NaBaAgSnTe3S (P1)

This crystal was derived from NaBaAgSnS4 (I-4) by replacing 75% of the S by Te in an ordered pattern.

Method
The geometry is from r2SCAN (our DFT code, 500 eV cutoff). Single-point runs followed with the hybrid HSE06 (our DFT code). Values from PBEsol (our DFT code) follow a separate relaxation.

Computing times, on virtual CPUs of a shared AMD EPYC server
Method | k-points | One run
r2SCAN (our DFT code) | 5×5×5 | 3.8 min on 1 CPU
PBEsol (our DFT code) | 5×5×5 | 2.2 min on 1 CPU
SCAN (GPAW) | 5×5×5 | not given
TASK (VASP) | 5×5×5 | not given
HISS (our DFT code) | 3×3×3 | 58 s on 2 CPUs
HSE06 (our DFT code) | 3×3×3 | 50 s on 2 CPUs
One run is the wall time to compute the 8-atom cell from scratch, at fixed geometry with those k-points, plus any analysis of its bands, orbitals and charges, which differs between methods.

An atom moved by 0.9 Å as the cell relaxed, so its bonds may not be those that it was built with. Spin-orbit coupling is left out of the properties listed below, though the crystal holds Te. The formation energy's elemental references include the S8 molecule.

Properties
Property | Method and value
Band gap (eV) | r2SCAN gives 1.20, HSE06 gives 1.62, PBEsol gives 0.92
Formation energy (eV/atom) | r2SCAN gives −0.926, PBEsol gives −0.752
Volume per atom (Å³) | r2SCAN gives 33.03, PBEsol gives 31.23
Bulk modulus (GPa) | PBEsol gives 25
Harmonic-mean electron mass (m_e) | r2SCAN gives 0.523
Harmonic-mean hole mass (m_e) | r2SCAN gives 1.02, PBEsol gives 0.78

In r2SCAN the valence edge is mainly Te p; the conduction edge is mainly Te p and Sn s.

Stability
At 0 K, r2SCAN finds no imaginary vibration at the zone centre.

Structure
The crystal is triclinic (P1). Its primitive cell in POSCAR format:
NaBaAgSnTe3S
1.0
-3.9364 4.2374 4.3563
3.9676 -4.1824 4.3397
3.582 3.83 -4.3097
Na Te S Ag Sn Ba
1 3 1 1 1 1
Direct
0.9161 0.8896 0.0004
0.7439 0.2438 0.1036
0.4031 0.2895 0.5142
0.7938 0.8687 0.4772
0.1235 0.6265 0.9027
0.465 0.5638 0.9766
0.7869 0.2696 0.5308
0.2678 0.7484 0.4946

Sn has 1 S at 2.42 and 3 Te at 2.73 to 2.79 Å.